Crystal record: TiFeB2 (Pmn21)

The starting structure is that of TiB (Pnma), with half of the Ti replaced by Fe in one ordered arrangement.

The geometry is from PBE (420 eV cutoff) under symmetry constraints. Single-point runs followed with r2SCAN. Values from the machine-learned potential PET-OMat-S follow a separate relaxation.

Computing times, on virtual CPUs of a shared Intel Xeon (Granite Rapids) server
Method | k-points | One run
PBE | 12×7×8 | 95 s on 6 CPUs
r2SCAN | 12×7×8 | 6.9 min on 2 CPUs
PET-OMat-S | n/a | under 1 s on 1 CPU
One run is the wall time to compute the 8-atom cell from scratch, at fixed geometry with those k-points, plus any analysis of its bands, orbitals and charges, which differs between methods.

The density of states is a broadened average over interpolated bands, and can be 20% or more from the value at the Fermi level itself. Bulk TiFeB2 was computed with parallel spins. At its relaxed geometry under PBE, the lower of two antiparallel starts ends about 25 meV per magnetic atom lower, so the moment, gap and stability given are not the ground state's.

The crystal is orthorhombic (Pmn21). Its primitive cell in fractional coordinates:
a, b, c = 3.017, 5.583, 4.384 Å; α, β, γ = 90°, 90°, 90°
B 0 0.1974 0.9054
B 0.5 0.263 0.1049
B 0.5 0.8026 0.4054
B 0 0.737 0.6049
Ti 0.5 0.4148 0.6201
Ti 0 0.5852 0.1201
Fe 0 0.0767 0.3697
Fe 0.5 0.9233 0.8697

Property | Method and value
Formation energy (eV/atom) | PBE gives −0.624, PET-OMat-S gives −0.630
Spin moment per atom (μB) | PBE gives 0.33, r2SCAN gives 0.47
Volume per atom (Å³) | PBE gives 9.23, PET-OMat-S gives 9.18
Bulk modulus (GPa) | PET-OMat-S gives 217
Density of states at E_F (states/eV per atom) | PBE gives 0.56, r2SCAN gives 0.34

It has no band gap in PBE, and the states at the Fermi level are mainly Fe d and Ti d.

At 0 K, PET-OMat-S finds no imaginary vibration in a supercell of 32 atoms.